Ag8Al2P (C2/m)

Ag8Al2P was built from Pd8Al2P (C2/m) by replacing Pd by Ag.

Method
Structure relaxed by r2SCAN in the program VASP. Relaxed separately: PBEsol (VASP) and the machine-learned potential PET-OMat-S.

Computing times, on virtual CPUs of a shared Intel Xeon server
Method | k-points | One run
r2SCAN (VASP) | 8×6×8 | not given
r2SCAN (GPAW) | 8×6×8 | 13 min on 8 CPUs
PBEsol (VASP) | 8×6×8 | not given
MS1 (VASP) | 8×6×8 | not given
PET-OMat-S | n/a | under 1 s on 1 CPU
One run is the wall time to compute the 11-atom cell from scratch, at fixed geometry with those k-points, plus any analysis of its bands, orbitals and charges, which differs between methods.

The cell's proportions changed by 23% as it relaxed. The formation energy's elemental references include orthorhombic P. The density of states is a broadened average over interpolated bands, and can be 20% or more from the value at the Fermi level itself.

Properties
Property | r2SCAN | PBEsol | PET-OMat-S
Formation energy (eV/atom) | 0.050 | 0.014 | 0.021
Volume per atom (Å³) | 17.68 | 17.08 | 18.11
Bulk modulus (GPa) | n/a | n/a | 81
Density of states within 0.4 eV of E_F (states/eV per atom) | 0.30 | 0.31 | n/a

It has no band gap in r2SCAN, and the states at the Fermi level are mainly Ag d and Ag p.

Stability
At 0 K, PET-OMat-S finds no imaginary vibration in a supercell of 44 atoms. In r2SCAN it is unstable against its elements.

Structure
The crystal is monoclinic (C2/m). Its primitive cell in extended XYZ format, in Å:
11
Lattice="0 0 4.3405 0.0103 -5.3567 0 8.3601 3.2408 -2.1703" pbc="T T T"
Al 5.22 0.9 0
Al 3.15 -3.016 2.17
P 0 0 0
Ag 1.4 -2.126 0
Ag 6.97 0.01 2.17
Ag 2.518 0.627 0
Ag 5.853 -2.743 2.17
Ag 4.242 -1.888 0
Ag 4.128 -0.227 2.17
Ag 7.712 1.875 0
Ag 0.658 -3.991 2.17